Ag2PtI3Br (Amm2)

Ag2PtI3Br was derived from K2PtBr4 (P4/mmm) by replacing 75% of the Br by I in an ordered pattern, then replacing K by Ag.

Method
Structure relaxed by r2SCAN in the program VASP. Relaxed separately: PBEsol (VASP) and the machine-learned potential PET-OMat-S.

Computing times, on virtual CPUs of a shared Intel Xeon server
Method | k-points | One run
r2SCAN (VASP) | 3×3×6 | 3.3 min on 1 CPU
PBEsol (VASP) | 3×3×6 | 70 s on 1 CPU
SCAN (VASP) | 3×3×6 | 3 min on 1 CPU
PET-OMat-S | n/a | under 1 s on 1 CPU
One run is the wall time to compute the 7-atom cell from scratch, at fixed geometry with those k-points, plus any analysis of its bands, orbitals and charges, which differs between methods.

An atom moved by 0.9 Å as the cell relaxed, so its bonds may not be those that it was built with. The cell's proportions changed by 55% as it relaxed. A machine-learned potential finds that this structure, once disturbed, distorts and gains at least 116 meV per atom. Spin-orbit coupling is left out of the properties listed below, though the crystal holds I and Pt. The formation energy's elemental references include the Br2 molecule and the I2 molecule.

Structure
The crystal is orthorhombic (Amm2). Its primitive cell in POSCAR format:
Ag2PtI3Br
1.0
7.4238 1.3139 0
1.3139 7.4238 0
0 0 4.0848
Ag I Br Pt
2 3 1 1
Direct
0.9309 0.4626 0.5
0.5374 0.0691 0.5
0.7968 0.7807 0
0.2193 0.2032 0
0.7091 0.2909 0
0.2944 0.7056 0
0.0121 0.9879 0

Properties
Property | Method and value
Band gap (eV) | r2SCAN gives 0.54, PBEsol gives 0.00
Formation energy (eV/atom) | r2SCAN gives −0.276, PBEsol gives −0.197, PET-OMat-S gives −0.216
Volume per atom (Å³) | r2SCAN gives 31.15, PBEsol gives 29.17, PET-OMat-S gives 32.84
Harmonic-mean electron mass (m_e) | r2SCAN gives 0.374

In r2SCAN the valence edge is mainly Pt d, Br p and I p; the conduction edge is mainly Ag s.

Stability
At 0 K, r2SCAN finds it unstable, with imaginary vibration at the zone centre (down to 60i cm⁻¹).